Computed properties of BaSrSnTiO6 (Pmm2)

This crystal was derived from Ba2HfTiO6 (Pm; itself made from BaTiO3 by substitution) by replacing 50% of the Ba by Sr in an ordered pattern, then replacing Hf by Sn.

How was it computed?
We optimised the atoms and lattice with plane-wave PBEsol in Quantum ESPRESSO, keeping the symmetry. We then ran G0W0@PBE (VASP) on the result. For comparison we relaxed it with the machine-learned potential SevenNet-l3i5.

Computing times, on virtual CPUs of a shared server
Method | k-points | One run
PBEsol (Quantum ESPRESSO) | 7×5×5 | 2.7 min on 4 CPUs
HSEsol (VASP) | 4×3×3 | not given
G0W0@PBE (VASP) | 3×2×2 | not given
SevenNet-l3i5 | n/a | 1 s on 1 CPU
One run is the wall time to compute the 10-atom cell from scratch, at fixed geometry with those k-points, plus any analysis of its bands, orbitals and charges, which differs between methods.

The G0W0@PBE gap is rough, as its k-mesh is coarse.

Where are the atoms?
data_BaSrSnTiO6
_symmetry_space_group_name_H-M 'Pmm2'
_symmetry_Int_Tables_number 25
_cell_length_a 5.65
_cell_length_b 5.672
_cell_length_c 4.075
_cell_angle_alpha 90
_cell_angle_beta 90
_cell_angle_gamma 90
loop_
_atom_site_label
_atom_site_fract_x
_atom_site_fract_y
_atom_site_fract_z
O1 0.253 0.2394 0.4842
O2 0 0.5 0.9914
O3 0.5 0 0.9753
Ti1 0.5 0 0.5277
Sr1 0 0 0.0172
Ba1 0.5 0.5 0.0005
Sn1 0 0.5 0.4935

What does the calculation predict?
Method | Band gap (eV) | Formation energy (eV/atom) | Volume per atom (Å³) | Bulk modulus (GPa)
PBEsol | 2.78 | −2.770 | 13.06 | n/a
G0W0@PBE | 4.57 | n/a | n/a | n/a
SevenNet-l3i5 | n/a | −2.653 | 13.63 | 133

In PBEsol the gap is indirect; the valence edge is mainly O p; the conduction edge is mainly Ti d and Sn s. TASK in the program GPAW has no result, as it didn't converge within the allowed steps.

What is known of its stability?
At 0 K, PBEsol finds no imaginary vibration at the zone centre, though SevenNet-l3i5 finds it unstable, with imaginary vibration in a supercell of 80 atoms (down to 75i cm⁻¹).